Relaxed structures: PdSn

In PdSn, every Sn atom was replaced by Ga, In, Sb or Pb. Each began in the structure of PdSn, and the atoms and the lattice relaxed within its symmetry.

PdSn (Pnma), relaxed in PBEsol (VASP):
{"group": "Pnma", "cell": {"a": 6.129, "b": 3.932, "c": 6.3}, "sites": [["Pd", "4c", 0.0118, 0.25, 0.8141], ["Sn", "4c", 0.1888, 0.25, 0.4041]]}

PdSn (Pnma), relaxed in LDA (SIESTA):
{"group": "Pnma", "cell": {"a": 6.124, "b": 3.918, "c": 6.229}, "sites": [["Pd", "4c", 0.0128, 0.25, 0.8163], ["Sn", "4c", 0.1878, 0.25, 0.4025]]}

PdGa (Pnma), relaxed in PBEsol (VASP):
{"group": "Pnma", "cell": {"a": 5.374, "b": 4.223, "c": 5.264}, "sites": [["Ga", "4c", 0.1598, 0.25, 0.3597], ["Pd", "4c", 0.0517, 0.25, 0.8317]]}

PdGa (Pnma), relaxed in r2SCAN (VASP) (doubtful: it relaxed to a cell whose proportions differ from the given one's by over 8%):
{"group": "Pnma", "cell": {"a": 5.466, "b": 4.017, "c": 5.707}, "sites": [["Ga", "4c", 0.1686, 0.25, 0.3854], ["Pd", "4c", 0.031, 0.25, 0.818]]}

PdIn (Pnma), relaxed in PBEsol (VASP):
{"group": "Pnma", "cell": {"a": 5.788, "b": 4.482, "c": 5.481}, "sites": [["In", "4c", 0.1635, 0.25, 0.3571], ["Pd", "4c", 0.0483, 0.25, 0.8417]]}

PdIn (Pnma), relaxed in r2SCAN (VASP):
{"group": "Pnma", "cell": {"a": 5.867, "b": 4.505, "c": 5.524}, "sites": [["In", "4c", 0.1662, 0.25, 0.3566], ["Pd", "4c", 0.0456, 0.25, 0.8393]]}

PdSb (Cmcm), relaxed in PBEsol (VASP):
{"group": "Cmcm", "cell": {"a": 4.095, "b": 7.061, "c": 5.575}, "sites": [["Pd", "4b", 0, 0.5, 0], ["Sb", "4c", 0, 0.1658, 0.75]]}

PdSb (Cmcm), relaxed in r2SCAN (VASP):
{"group": "Cmcm", "cell": {"a": 4.117, "b": 7.094, "c": 5.651}, "sites": [["Pd", "4b", 0, 0.5, 0], ["Sb", "4c", 0, 0.1656, 0.75]]}

PdPb (Pnma), relaxed in PBEsol (VASP):
{"group": "Pnma", "cell": {"a": 6.395, "b": 4.119, "c": 6.248}, "sites": [["Pb", "4c", 0.1866, 0.25, 0.3912], ["Pd", "4c", 0.0167, 0.25, 0.824]]}

PdPb (Pnma), relaxed in r2SCAN (VASP):
{"group": "Pnma", "cell": {"a": 6.439, "b": 4.096, "c": 6.477}, "sites": [["Pb", "4c", 0.1926, 0.25, 0.3986], ["Pd", "4c", 0.0118, 0.25, 0.816]]}

PdPb (Pnma), relaxed in LDA (SIESTA):
{"group": "Pnma", "cell": {"a": 6.424, "b": 4.147, "c": 6.08}, "sites": [["Pb", "4c", 0.1823, 0.25, 0.3853], ["Pd", "4c", 0.0216, 0.25, 0.831]]}

PdPb (Pnma), held on the lattice of PdSn, relaxed in PBEsol (VASP):
{"group": "Pnma", "cell": {"a": 6.129, "b": 3.932, "c": 6.3}, "sites": [["Pb", "4c", 0.1824, 0.25, 0.3985], ["Pd", "4c", 0.0163, 0.25, 0.8246]]}

PdPb (Pnma), held on the lattice of PdSn, relaxed in r2SCAN (VASP):
{"group": "Pnma", "cell": {"a": 6.154, "b": 3.919, "c": 6.474}, "sites": [["Pb", "4c", 0.1866, 0.25, 0.4041], ["Pd", "4c", 0.0127, 0.25, 0.8192]]}
